Crystal record: La2YCu3O6 (C2/m)

This crystal was derived from YCuO2 (R-3m) by replacing 66.7% of the Y by In in an ordered pattern, then replacing In by La.

Method
PBEsol: plane-wave DFT (Quantum ESPRESSO), gave the structure
HSE06: hybrid DFT (VASP), at the PBEsol geometry
PBE+U: local-orbital DFT (SIESTA; U = 4.5 eV on Cu 3d), relaxed for itself

Computing times, on virtual CPUs of a shared server
Method | k-points | One run
PBEsol (Quantum ESPRESSO) | 4×5×5 | 6.5 min on 8 CPUs
PBE+U (SIESTA) | 4×5×5 | not given
r2SCAN (VASP) | 4×5×5 | not given
HSE06 (VASP) | 2×3×3 | not given
One run is the wall time to compute the 12-atom cell from scratch, at fixed geometry with those k-points, plus any analysis of its bands, orbitals and charges, which differs between methods.

The HSE06 k-mesh misses a band edge, which was reached by a step of 0.10 eV along the PBEsol bands.

Properties
Band gap (eV): PBEsol gives 2.45, HSE06 gives 3.85, PBE+U gives 2.92
Formation energy (eV/atom): PBEsol gives −2.352
Volume per atom (Å³): PBEsol gives 16.78, PBE+U gives 17.58
Harmonic-mean electron mass (m_e): PBE+U gives 0.759

In PBEsol the gap is nearly direct; the valence edge is mainly Cu d and O p.

Stability
At 0 K, the machine-learned potential MACE-MPA-0+D3(BJ) finds no imaginary vibration at the zone centre.

Structure
The crystal is monoclinic (C2/m). Its primitive cell in extended XYZ format, in Å:
12
Lattice="-6.0049 0 -0.2223 -1.0362 -5.5732 -3.046 1.0362 -5.5732 3.046" pbc="T T T"
O -3.304 -5.573 2.151
O -4.29 -3.806 -0.752
O -4.29 -7.34 -0.752
O -1.715 -7.34 0.53
O -2.701 -5.573 -2.373
O -1.715 -3.806 0.53
Cu 0 0 0
Cu 0 -3.823 0
Cu 0 -7.323 0
Y -3.002 -5.573 -0.111
La -3.002 -9.287 -0.111
La -3.002 -1.86 -0.111

La has 6 O at 2.42 Å; Y has 6 O at 2.28 Å.